Hexagonal CsGdTe2 from first principles

This crystal was modelled from CsGdS2 (P63/mmc) by replacing S by Te.

Method
VASP relaxed the cell in PBEsol, with PBE PAW potentials (Te, Cs_sv, Gd), a 520 eV cutoff, Gaussian smearing of 0.02 eV. That geometry also served for the hybrid HSE06 (VASP).

Computing times, on virtual CPUs of a shared Intel Xeon server
Method | k-points | One run
PBEsol (VASP) | 6×6×2 | 4.4 min on 16 CPUs
r2SCAN (VASP) | 6×6×2 | 14 min on 16 CPUs
HSE06 (VASP) | 4×4×1 | 9.1 min on 12 CPUs
DSH (VASP) | 4×4×1 | 8.6 min on 12 CPUs
One run is the wall time to compute the 8-atom cell from scratch, at fixed geometry with those k-points, plus any analysis of its bands, orbitals and charges, which differs between methods. One run of DSH (VASP) leaves out the run for its permittivity. Semilocal runs correct the energies, forces and stresses of HSE06 (VASP) for a coarse k-mesh, and a single run's time leaves them out.

Spin-orbit coupling is left out of the properties listed below, though the crystal holds Te. PBEsol: Without U the 4f levels lie too near the Fermi level. HSE06: An open 4f shell can settle in one of several states. The HSE06 k-mesh is coarse, which can put its gap about 0.05 eV off. The spins were started parallel, and another order may lie lower.

Structure
data_CsGdTe2
_symmetry_space_group_name_H-M 'P63/mmc'
_symmetry_Int_Tables_number 194
_cell_length_a 4.507
_cell_length_b 4.507
_cell_length_c 17.498
_cell_angle_alpha 90
_cell_angle_beta 90
_cell_angle_gamma 120
loop_
_atom_site_label
_atom_site_fract_x
_atom_site_fract_y
_atom_site_fract_z
Te1 0.6667 0.3333 0.0966
Cs1 0.3333 0.6667 0.25
Gd1 0 0 0

Properties
Property | Method and value
Band gap (eV) | PBEsol gives 0.83, HSE06 gives 1.72
Formation energy (eV/atom) | PBEsol gives −1.403
Spin moment per atom (μB) | PBEsol gives 1.75, HSE06 gives 1.75
Volume per atom (Å³) | PBEsol gives 38.48

In PBEsol the valence edge is mainly Te p; the conduction edge is mainly Gd f. PBEsol+SOC in the program VASP disagrees on the band gap, giving 0.36 eV. The machine-learned potential MACE-MPA-0 disagrees on the volume per atom, giving 41.23 Å³.

Stability
At 0 K, the machine-learned potential MACE-MPA-0 finds no imaginary vibration in a supercell of 32 atoms.